Relaxed structures: Sc2CdSnO6

In Sc2CdSnO6, every Cd atom was replaced by Mg or Zn. Each began in the structure of Sc2CdSnO6, and the atoms and the lattice relaxed within its symmetry.

Sc2ZnSnO6 (P-6m2), held on the lattice of Sc2CdSnO6, relaxed in PBEsol (VASP):
{"group": "P-6m2", "cell": {"a": 3.528, "c": 12.202}, "sites": [["O", "1e", "2/3", "1/3", 0], ["O", "1f", "2/3", "1/3", 0.5], ["O", "2g", 0, 0, 0.1824], ["O", "2h", "1/3", "2/3", 0.3357], ["Sc", "2i", "2/3", "1/3", 0.2278], ["Sn", "1d", "1/3", "2/3", 0.5], ["Zn", "1a", 0, 0, 0]]}
